Cubic TaNiCu4 from first principles

TaNiCu4 was built from TaPtCu4 (F-43m) by replacing Pt by Ni.

The geometry is from r2SCAN (our DFT code, 500 eV cutoff) under symmetry constraints. Values from the hybrid HSE06 (our DFT code), PBEsol (our DFT code) and the machine-learned potential SevenNet-l3i5 follow a separate relaxation.

Computing times, on virtual CPUs of a shared AMD EPYC server
Method | k-points | One run
r2SCAN (our DFT code) | 10×10×10 | 46 s on 1 CPU
PBEsol (our DFT code) | 10×10×10 | 27 s on 1 CPU
r2SCAN+rVV10 (our DFT code) | 10×10×10 | 27 s on 1 CPU
MS1 (VASP) | 10×10×10 | not given
HSE06 (our DFT code) | 8×8×8 | 40 s on 6 CPUs
HISS (our DFT code) | 8×8×8 | 37 s on 6 CPUs
SevenNet-l3i5 | n/a | under 1 s on 1 CPU
PBEsol+DMFT (w2dynamics) | 16×16×16 | not given
One run is the wall time to compute the 6-atom cell from scratch, at fixed geometry with those k-points, plus any analysis of its bands, orbitals and charges, which differs between methods. DMFT's k-points and times are for primitive cells, which can have fewer atoms, and one run covers its bands and all the iterations of its loop.

The properties listed below are for a state with no moment on Ni. HSE06 tends to make a metal's bands too wide and its moments too large, so a GGA is often nearer to measurement. The density of states is a broadened average over interpolated bands, and can be 20% or more from the value at the Fermi level itself.

The crystal is cubic (F-43m). Its primitive cell in POSCAR format:
TaNiCu4
1.0
0 3.3274 3.3274
3.3274 0 3.3274
3.3274 3.3274 0
Cu Ta Ni
4 1 1
Direct
0.3755 0.8736 0.3755
0.3755 0.3755 0.8736
0.3755 0.3755 0.3755
0.8736 0.3755 0.3755
0 0 0
0.75 0.75 0.75

At 0 K, r2SCAN finds no imaginary vibration at the zone centre. In r2SCAN it is unstable against its elements.

Property | Method and value
Formation energy (eV/atom) | r2SCAN gives 0.040, HSE06 gives 0.122, PBEsol gives 0.022, SevenNet-l3i5 gives 0.007
Volume per atom (Å³) | r2SCAN gives 12.28, HSE06 gives 12.49, PBEsol gives 12.15, SevenNet-l3i5 gives 12.50
Bulk modulus (GPa) | HSE06 gives 179, PBEsol gives 202, SevenNet-l3i5 gives 248
Density of states at E_F (states/eV per atom) | r2SCAN gives 0.61, HSE06 gives 0.45, PBEsol gives 0.63
Shear modulus (GPa) | HSE06 gives 73, PBEsol gives 85, SevenNet-l3i5 gives 46
Debye temperature from elasticity (K) | HSE06 gives 371, PBEsol gives 399, SevenNet-l3i5 gives 299
Highest phonon at Γ (cm⁻¹) | r2SCAN gives 413, HSE06 gives 398, PBEsol gives 419, SevenNet-l3i5 gives 411

It has no band gap in r2SCAN. It has none in HSE06 or HISS either. Dynamical mean-field theory (PBEsol+DMFT in w2dynamics; U = 8.5 eV and J = 0.93 eV on Ni d) describes the paramagnet at 600 K. Such results depend on U and J. The paramagnet is a Fermi liquid. It has a mass enhancement of 1.1 and no large unscreened d moment.